Relaxed structures: W3MoS5Te3

One point defect at a time was put into W3MoS5Te3: Mo-on-Te antisite (site 3 of 3); W-on-Te antisite (site 3 of 3); W vacancy (site 3 of 3). The perfect cell has 24 atoms. Its lattice was held, and the atoms relaxed.

W3MoS5Te3 (Cm), relaxed in r2SCAN+D3(BJ):
{"group": "Cm", "cell": {"a": 27.413, "b": 3.301, "c": 5.663, "beta": 99.01}, "sites": [["Mo", "2a", 0.1305, 0.5, 0.3268], ["S", "2a", 0.0746, 0, 0.4432], ["S", "2a", 0.1846, 0.5, 0.0264], ["S", "2a", 0.1878, 0, 0.527], ["S", "2a", 0.3178, 0.5, 0.475], ["S", "2a", 0.4261, 0, 0.057], ["Te", "2a", 0.0598, 0.5, 0.9341], ["Te", "2a", 0.3001, 0, 0.9627], ["Te", "2a", 0.4439, 0.5, 0.5709], ["W", "2a", 0.1307, 0, 0.8103], ["W", "2a", 0.372, 0.5, 0.1832], ["W", "2a", 0.372, 0, 0.6833]]}

W3MoS5Te3 (Cm), relaxed in rVV10:
{"group": "Cm", "cell": {"a": 27.573, "b": 3.355, "c": 5.745, "beta": 98.74}, "sites": [["Mo", "2a", 0.1306, 0.5, 0.3297], ["S", "2a", 0.0743, 0, 0.447], ["S", "2a", 0.185, 0.5, 0.0277], ["S", "2a", 0.1884, 0, 0.5282], ["S", "2a", 0.3174, 0.5, 0.4736], ["S", "2a", 0.4265, 0, 0.0531], ["Te", "2a", 0.059, 0.5, 0.9384], ["Te", "2a", 0.2992, 0, 0.9615], ["Te", "2a", 0.4449, 0.5, 0.5669], ["W", "2a", 0.1308, 0, 0.8127], ["W", "2a", 0.372, 0.5, 0.1805], ["W", "2a", 0.372, 0, 0.6807]]}

A neutral Mo-on-Te antisite (site 3 of 3) in W3MoS5Te3 (Cm), 24-atom cell, spin-polarized, relaxed in r2SCAN+D3(BJ):
24
Lattice="-1.0351 3.3011 5.5674 1.0351 3.3011 -5.5674 -13.7015 -1.6506 -0.3632" pbc="T T T"
W -2.681 3.301 -4.623
Mo -11.667 1.652 -3.502
S -4.522 3.301 -3.08
S -8.222 1.651 -2.863
S -1.484 3.301 -2.548
Mo -3.156 1.654 -1.924
Mo -3.155 4.948 -1.923
W -10.06 1.651 -1.347
S -11.688 -0.008 -0.629
S -11.688 3.309 -0.629
S -4.962 1.655 -0.295
S -4.962 4.947 -0.296
Te -8.336 0.004 0.002
Te -8.337 3.298 0.003
Te -1.635 1.642 0.323
Te -1.635 4.96 0.323
W -3.706 3.301 0.956
W -10.607 -0.068 1.532
W -10.608 3.369 1.533
Te -12.729 1.65 2.114
S -5.562 3.301 2.491
S -9.351 1.651 2.691
S -2.552 3.301 3.039
W -11.112 1.65 4.294

A neutral Mo-on-Te antisite (site 3 of 3) in W3MoS5Te3 (Cm), 24-atom cell, spin-polarized, relaxed in rVV10:
24
Lattice="-1.0329 3.3547 5.6514 1.0329 3.3547 -5.6514 -13.7812 -1.6774 -0.389" pbc="T T T"
W -2.709 3.354 -4.736
Mo -11.732 1.678 -3.438
S -4.573 3.354 -3.166
S -8.245 1.678 -2.892
S -1.482 3.354 -2.636
Mo -3.184 1.681 -2.001
Mo -3.182 5.027 -2.001
W -10.113 1.678 -1.358
S -11.765 -0.009 -0.618
S -11.765 3.365 -0.618
S -5.008 1.681 -0.341
S -5.008 5.028 -0.342
Te -8.352 -0.001 0.023
Te -8.352 3.356 0.023
Te -1.623 1.67 0.277
Te -1.622 5.039 0.277
W -3.734 3.355 0.925
W -10.678 -0.08 1.579
W -10.679 3.436 1.579
Te -12.834 1.677 2.158
S -5.613 3.354 2.49
S -9.395 1.678 2.738
S -2.559 3.355 3.035
W -11.167 1.678 4.372

A neutral W-on-Te antisite (site 3 of 3) in W3MoS5Te3 (Cm), 24-atom cell, spin-polarized, relaxed in r2SCAN+D3(BJ):
24
Lattice="-1.0351 3.3011 5.5674 1.0351 3.3011 -5.5674 -13.7015 -1.6506 -0.3632" pbc="T T T"
W -2.685 3.298 -4.593
W -11.509 1.656 -3.427
S -4.533 3.299 -3.059
S -8.19 1.651 -2.902
S -1.487 3.298 -2.521
Mo -3.163 1.65 -1.907
Mo -3.161 4.948 -1.906
W -10.088 1.652 -1.405
S -11.702 0.005 -0.653
S -11.702 3.302 -0.652
S -4.962 1.652 -0.271
S -4.963 4.945 -0.272
Te -8.305 -0.001 -0.02
Te -8.308 3.307 -0.02
Te -1.639 1.637 0.345
Te -1.639 4.96 0.345
W -3.705 3.299 0.98
W -10.651 -0.092 1.495
W -10.653 3.396 1.495
Te -12.748 1.652 2.087
S -5.567 3.298 2.507
S -9.385 1.653 2.66
S -2.551 3.299 3.061
W -11.121 1.654 4.277

A neutral W-on-Te antisite (site 3 of 3) in W3MoS5Te3 (Cm), 24-atom cell, spin-polarized, relaxed in rVV10 (doubtful):
24
Lattice="-1.0329 3.3547 5.6514 1.0329 3.3547 -5.6514 -13.7812 -1.6774 -0.389" pbc="T T T"
W -2.712 3.351 -4.7
W -11.615 1.681 -3.436
S -4.581 3.352 -3.138
S -8.207 1.679 -2.922
S -1.485 3.352 -2.604
Mo -3.187 1.678 -1.977
Mo -3.183 5.027 -1.976
W -10.15 1.679 -1.431
S -11.774 0.008 -0.637
S -11.774 3.352 -0.637
S -5.005 1.678 -0.311
S -5.007 5.027 -0.313
Te -8.321 -0.007 -0.001
Te -8.322 3.367 -0.001
Te -1.625 1.665 0.304
Te -1.623 5.04 0.305
W -3.731 3.354 0.954
W -10.722 -0.121 1.542
W -10.722 3.479 1.543
Te -12.847 1.679 2.135
S -5.615 3.351 2.512
S -9.433 1.68 2.702
S -2.557 3.353 3.062
W -11.175 1.68 4.36

A neutral W vacancy (site 3 of 3) in W3MoS5Te3 (Cm), 24-atom cell, relaxed in r2SCAN+D3(BJ):
23
Lattice="-1.0351 3.3011 5.5674 1.0351 3.3011 -5.5674 -13.7015 -1.6506 -0.3632" pbc="T T T"
W -2.723 3.302 -4.678
Te -11.746 1.478 -3.317
S -4.589 3.298 -3.146
S -8.375 1.7 -2.93
S -1.579 3.304 -2.591
Mo -3.222 1.651 -1.982
Mo -3.229 4.949 -1.984
W -10.048 1.584 -1.21
S -11.591 3.3 -0.55
Te -7.988 0 -0.314
S -5.004 1.658 -0.345
S -5.007 4.942 -0.342
S -11.338 0 -0.166
Te -8.319 3.301 0.024
Te -1.689 4.951 0.247
Te -1.676 1.648 0.252
W -3.75 3.298 0.898
W -10.535 3.303 1.594
Te -12.773 1.814 2.248
S -5.622 3.302 2.427
S -9.393 1.624 2.652
S -2.612 3.296 2.984
W -11.086 1.716 4.361

A neutral W vacancy (site 3 of 3) in W3MoS5Te3 (Cm), 24-atom cell, relaxed in rVV10:
23
Lattice="-1.0329 3.3547 5.6514 1.0329 3.3547 -5.6514 -13.7812 -1.6774 -0.389" pbc="T T T"
W -2.742 3.356 -4.764
Te -11.845 1.519 -3.372
S -4.633 3.352 -3.205
S -8.425 1.736 -2.985
S -1.578 3.358 -2.651
Mo -3.241 1.678 -2.031
Mo -3.25 5.03 -2.033
W -10.111 1.609 -1.231
S -11.67 3.354 -0.552
S -5.04 1.685 -0.363
S -5.043 5.023 -0.359
Te -8.029 -0.001 -0.284
S -11.431 0 -0.183
Te -8.34 3.354 0.016
Te -1.654 1.676 0.233
Te -1.667 5.032 0.227
W -3.767 3.352 0.895
W -10.592 3.356 1.622
Te -12.87 1.826 2.279
S -5.664 3.356 2.45
S -9.441 1.641 2.68
S -2.609 3.35 3.008
W -11.145 1.744 4.424
